Relaxed structures: Al4C3

Hydrostatic pressure was applied to Al4C3. The atoms and the lattice relaxed at each pressure.

Al4C3 (R-3m), at 5 GPa, relaxed in PBEsol (VASP):
{"group": "R-3m", "cell": {"a": 3.308, "c": 24.737}, "sites": [["Al", "6c", 0, 0, 0.1299], ["Al", "6c", 0, 0, 0.2936], ["C", "3a", 0, 0, 0], ["C", "6c", 0, 0, 0.2166]]}

Al4C3 (R-3m), at 5 GPa, relaxed in PBE (Quantum ESPRESSO):
{"group": "R-3m", "cell": {"a": 3.323, "c": 24.877}, "sites": [["Al", "6c", 0, 0, 0.1298], ["Al", "6c", 0, 0, 0.2936], ["C", "3a", 0, 0, 0], ["C", "6c", 0, 0, 0.2168]]}

Al4C3 (R-3m), at 10 GPa, relaxed in PBEsol (VASP):
{"group": "R-3m", "cell": {"a": 3.28, "c": 24.514}, "sites": [["Al", "6c", 0, 0, 0.1298], ["Al", "6c", 0, 0, 0.2936], ["C", "3a", 0, 0, 0], ["C", "6c", 0, 0, 0.2166]]}

Al4C3 (R-3m), at 10 GPa, relaxed in PBE (Quantum ESPRESSO):
{"group": "R-3m", "cell": {"a": 3.294, "c": 24.644}, "sites": [["Al", "6c", 0, 0, 0.1298], ["Al", "6c", 0, 0, 0.2936], ["C", "3a", 0, 0, 0], ["C", "6c", 0, 0, 0.2167]]}

Al4C3 (R-3m), at 15 GPa, relaxed in PBEsol (VASP):
{"group": "R-3m", "cell": {"a": 3.255, "c": 24.312}, "sites": [["Al", "6c", 0, 0, 0.1298], ["Al", "6c", 0, 0, 0.2937], ["C", "3a", 0, 0, 0], ["C", "6c", 0, 0, 0.2166]]}

Al4C3 (R-3m), at 15 GPa, relaxed in PBE (Quantum ESPRESSO):
{"group": "R-3m", "cell": {"a": 3.268, "c": 24.434}, "sites": [["Al", "6c", 0, 0, 0.1298], ["Al", "6c", 0, 0, 0.2937], ["C", "3a", 0, 0, 0], ["C", "6c", 0, 0, 0.2167]]}

Al4C3 (R-3m), at 20 GPa, relaxed in PBEsol (VASP):
{"group": "R-3m", "cell": {"a": 3.232, "c": 24.126}, "sites": [["Al", "6c", 0, 0, 0.1297], ["Al", "6c", 0, 0, 0.2937], ["C", "3a", 0, 0, 0], ["C", "6c", 0, 0, 0.2166]]}

Al4C3 (R-3m), at 20 GPa, relaxed in PBE (Quantum ESPRESSO):
{"group": "R-3m", "cell": {"a": 3.245, "c": 24.242}, "sites": [["Al", "6c", 0, 0, 0.1297], ["Al", "6c", 0, 0, 0.2937], ["C", "3a", 0, 0, 0], ["C", "6c", 0, 0, 0.2167]]}
